Relaxed structures: Co2NiSiO4

In Co2NiSiO4, every Ni atom was replaced by Pd or Pt. Each began in the structure of Co2NiSiO4, and the atoms and the lattice relaxed within its symmetry.

Co2NiSiO4 (Fmm2), spin-polarized, unstable to distortion according to a learned potential, relaxed in HSE06 (VASP):
{"group": "Fmm2", "cell": {"a": 6.293, "b": 6.308, "c": 8.982}, "sites": [["Co", "8b", 0.25, 0.25, 0.3017], ["Ni", "4a", 0, 0, 0.9815], ["O", "8c", 0, 0.2139, 0.6525], ["O", "8d", 0.2029, 0, 0.4371], ["Si", "4a", 0, 0, 0.5501]]}

Co2NiSiO4 (Fmm2), spin-polarized, unstable to distortion according to a learned potential, relaxed in PBEsol (GPAW) (doubtful: it relaxed to a cell whose proportions differ from the given one's by over 8%):
{"group": "Fmm2", "cell": {"a": 5.784, "b": 6.244, "c": 9.152}, "sites": [["Co", "8b", 0.25, 0.25, 0.2034], ["Ni", "4a", 0, 0, 0.0246], ["O", "8c", 0, 0.2049, 0.5581], ["O", "8d", 0.242, 0, 0.3476], ["Si", "4a", 0, 0, 0.4428]]}

Co2NiSiO4 (Fmm2), spin-polarized, unstable to distortion according to a learned potential, relaxed in r2SCAN (VASP):
{"group": "Fmm2", "cell": {"a": 6.144, "b": 6.26, "c": 9.035}, "sites": [["Co", "8b", 0.25, 0.25, 0.2003], ["Ni", "4a", 0, 0, 0.0181], ["O", "8c", 0, 0.2044, 0.561], ["O", "8d", 0.2212, 0, 0.3482], ["Si", "4a", 0, 0, 0.4486]]}

Co2PdSiO4 (Fmm2), spin-polarized, relaxed in HSE06 (VASP):
{"group": "Fmm2", "cell": {"a": 6.6, "b": 6.742, "c": 8.563}, "sites": [["Co", "8b", 0.25, 0.25, 0.3], ["O", "8c", 0, 0.1942, 0.663], ["O", "8d", 0.1896, 0, 0.426], ["Pd", "4a", 0, 0, 0.9869], ["Si", "4a", 0, 0, 0.5497]]}

Co2PdSiO4 (Fmm2), spin-polarized, relaxed in PBEsol (GPAW):
{"group": "Fmm2", "cell": {"a": 6.405, "b": 6.578, "c": 8.679}, "sites": [["Co", "8b", 0.25, 0.25, 0.2018], ["O", "8c", 0, 0.1914, 0.5721], ["O", "8d", 0.2092, 0, 0.3368], ["Pd", "4a", 0, 0, 0.0169], ["Si", "4a", 0, 0, 0.4475]]}

Co2PtSiO4 (Fmm2), spin-polarized, relaxed in PBEsol (GPAW) (doubtful: it relaxed to a cell whose proportions differ from the given one's by over 8%):
{"group": "Fmm2", "cell": {"a": 6.269, "b": 6.412, "c": 9.216}, "sites": [["Co", "8b", 0.25, 0.25, 0.2009], ["O", "8c", 0, 0.1909, 0.5639], ["O", "8d", 0.2158, 0, 0.3387], ["Pt", "4a", 0, 0, 0.0382], ["Si", "4a", 0, 0, 0.4403]]}

Co2PtSiO4 (Fmm2), spin-polarized, relaxed in r2SCAN (VASP):
{"group": "Fmm2", "cell": {"a": 6.43, "b": 6.618, "c": 9.043}, "sites": [["Co", "8b", 0.25, 0.25, 0.3008], ["O", "8c", 0, 0.2002, 0.6611], ["O", "8d", 0.1894, 0, 0.4339], ["Pt", "4a", 0, 0, 0.9661], ["Si", "4a", 0, 0, 0.5569]]}
